Crystal record: Ta3Li2 (I4/mmm)

Ta3Li2 was derived from Ta3Cu2 (I4/mmm) by replacing Cu by Li.

Method
The geometry is from r2SCAN (our DFT code, 500 eV cutoff) under symmetry constraints. Values from the hybrid HSE06 (our DFT code), PBEsol (our DFT code) and the machine-learned potential PET-OMat-S follow a separate relaxation.

Computing times, on virtual CPUs of a shared AMD EPYC server
Method | k-points | One run
r2SCAN (our DFT code) | 12×12×12 | 41 s on 1 CPU
r2SCAN (VASP) | 12×12×12 | not given
PBEsol (our DFT code) | 12×12×12 | 32 s on 1 CPU
r2SCAN (our DFT code, second run) | 12×12×12 | 30 s on 1 CPU
HSE06 (our DFT code) | 10×10×10 | 42 s on 8 CPUs
HISS (our DFT code) | 10×10×10 | 1.8 min on 8 CPUs
PET-OMat-S | n/a | under 1 s on 1 CPU
One run is the wall time to compute the 5-atom cell from scratch, at fixed geometry with those k-points, plus any analysis of its bands, orbitals and charges, which differs between methods.

HSE06 tends to make a metal's bands too wide and its moments too large, so a GGA is often nearer to measurement. The density of states is a broadened average over interpolated bands, and can be 20% or more from the value at the Fermi level itself.

Structure
data_Ta3Li2
_symmetry_space_group_name_H-M 'I4/mmm'
_symmetry_Int_Tables_number 139
_cell_length_a 3.344
_cell_length_b 3.344
_cell_length_c 15.711
_cell_angle_alpha 90
_cell_angle_beta 90
_cell_angle_gamma 90
loop_
_atom_site_label
_atom_site_fract_x
_atom_site_fract_y
_atom_site_fract_z
Li1 0 0 0.2055
Ta1 0 0 0
Ta2 0 0 0.4075

Stability
At 0 K, r2SCAN finds no imaginary vibration at the zone centre. In r2SCAN it is unstable against its elements.

Properties
Property | Method and value
Formation energy (eV/atom) | r2SCAN gives 0.377, HSE06 gives 0.369, PBEsol gives 0.360, PET-OMat-S gives 0.338
Volume per atom (Å³) | r2SCAN gives 17.57, HSE06 gives 17.43, PBEsol gives 17.16, PET-OMat-S gives 17.90
Bulk modulus (GPa) | HSE06 gives 63, PBEsol gives 66, PET-OMat-S gives 50
Density of states at E_F (states/eV per atom) | r2SCAN gives 0.70, HSE06 gives 0.59, PBEsol gives 0.74
Shear modulus (GPa) | HSE06 gives 30, PBEsol gives 34, PET-OMat-S gives 26
Debye temperature from elasticity (K) | HSE06 gives 216, PBEsol gives 228, PET-OMat-S gives 201

It has no band gap in r2SCAN, and the states at the Fermi level are mainly Ta d. It has none in HSE06 or HISS either.